Relaxed structures: MgZr2Au3

The outermost plane of Au on both faces of a (101) film of MgZr2Au3 was replaced by Cu, Ag or Hg. The film has 24 atoms in its cell. They relaxed, at the in-plane lattice that an earlier step gave it.

A (101) film of MgZr2Au3, about 12 Å thick ({301} on the underlying tetragonal axes), relaxed in PBEsol:
24
Lattice="11.8426 0 0 0 3.1085 0 0 0 23.9957" pbc="T T F"
Au 1.582 1.554 6.516
Zr 7.362 0 6.806
Mg 11.255 0 7.4
Au 5.111 1.554 7.602
Au 9.116 1.554 8.372
Zr 2.84 0 8.5
Zr 6.691 0 9.543
Au 0.544 1.554 9.547
Mg 10.26 0 10.44
Au 4.286 1.554 10.54
Au 8.248 1.554 11.522
Zr 1.99 0 11.595
Zr 5.928 0 12.401
Au 11.512 1.554 12.474
Au 3.631 1.554 13.455
Mg 9.5 0 13.556
Au 7.373 1.554 14.449
Zr 1.227 0 14.452
Zr 5.078 0 15.496
Au 10.645 1.554 15.624
Au 2.807 1.554 16.394
Mg 8.506 0 16.596
Zr 0.555 0 17.19
Au 6.335 1.554 17.479

A (101) film of MgZr2Au3, about 12 Å thick ({301} on the underlying tetragonal axes), with Cu for the outermost Au, relaxed in PBEsol:
24
Lattice="11.8426 0 0 0 3.1085 0 0 0 23.9645" pbc="T T F"
Zr 7.36 0 6.803
Cu 1.601 1.554 6.763
Mg 11.21 0 7.372
Au 5.102 1.554 7.574
Au 9.1 1.554 8.377
Zr 2.875 0 8.536
Au 0.56 1.554 9.437
Zr 6.69 0 9.543
Mg 10.291 0 10.42
Au 4.302 1.554 10.553
Au 8.271 1.554 11.507
Zr 1.958 0 11.567
Zr 5.96 0 12.397
Au 11.49 1.554 12.458
Au 3.616 1.554 13.411
Mg 9.469 0 13.545
Zr 1.228 0 14.421
Au 7.358 1.554 14.528
Zr 5.043 0 15.428
Au 10.66 1.554 15.588
Au 2.816 1.554 16.391
Mg 8.55 0 16.593
Zr 0.557 0 17.162
Cu 6.317 1.554 17.201

A (101) film of MgZr2Au3, about 12 Å thick ({301} on the underlying tetragonal axes), with Ag for the outermost Au, relaxed in PBEsol:
24
Lattice="11.8426 0 0 0 3.1085 0 0 0 23.9645" pbc="T T F"
Ag 1.636 1.554 6.44
Zr 7.346 0 6.804
Mg 11.196 0 7.375
Au 5.087 1.554 7.579
Au 9.086 1.554 8.384
Zr 2.858 0 8.556
Au 0.545 1.554 9.441
Zr 6.676 0 9.546
Mg 10.287 0 10.423
Au 4.3 1.554 10.556
Au 8.268 1.554 11.5
Zr 1.958 0 11.562
Zr 5.96 0 12.403
Au 11.493 1.554 12.464
Au 3.618 1.554 13.408
Mg 9.473 0 13.541
Zr 1.242 0 14.419
Au 7.372 1.554 14.524
Zr 5.06 0 15.409
Au 10.675 1.554 15.581
Au 2.83 1.554 16.385
Mg 8.565 0 16.59
Zr 0.572 0 17.161
Ag 6.281 1.554 17.525

A (101) film of MgZr2Au3, about 12 Å thick ({301} on the underlying tetragonal axes), with Hg for the outermost Au, relaxed in PBEsol:
24
Lattice="11.8426 0 0 0 3.1085 0 0 0 23.9645" pbc="T T F"
Hg 1.688 1.554 6.308
Zr 7.353 0 6.799
Mg 11.147 0 7.405
Au 5.097 1.554 7.572
Au 9.064 1.554 8.416
Zr 2.855 0 8.539
Zr 6.677 0 9.545
Au 0.542 1.554 9.458
Mg 10.279 0 10.437
Au 4.294 1.554 10.545
Au 8.244 1.554 11.528
Zr 1.979 0 11.569
Zr 5.939 0 12.396
Au 11.516 1.554 12.436
Au 3.624 1.554 13.42
Mg 9.482 0 13.528
Zr 1.241 0 14.419
Au 7.376 1.554 14.507
Zr 5.063 0 15.426
Au 10.696 1.554 15.549
Au 2.821 1.554 16.392
Mg 8.614 0 16.56
Zr 0.565 0 17.165
Hg 6.229 1.554 17.656
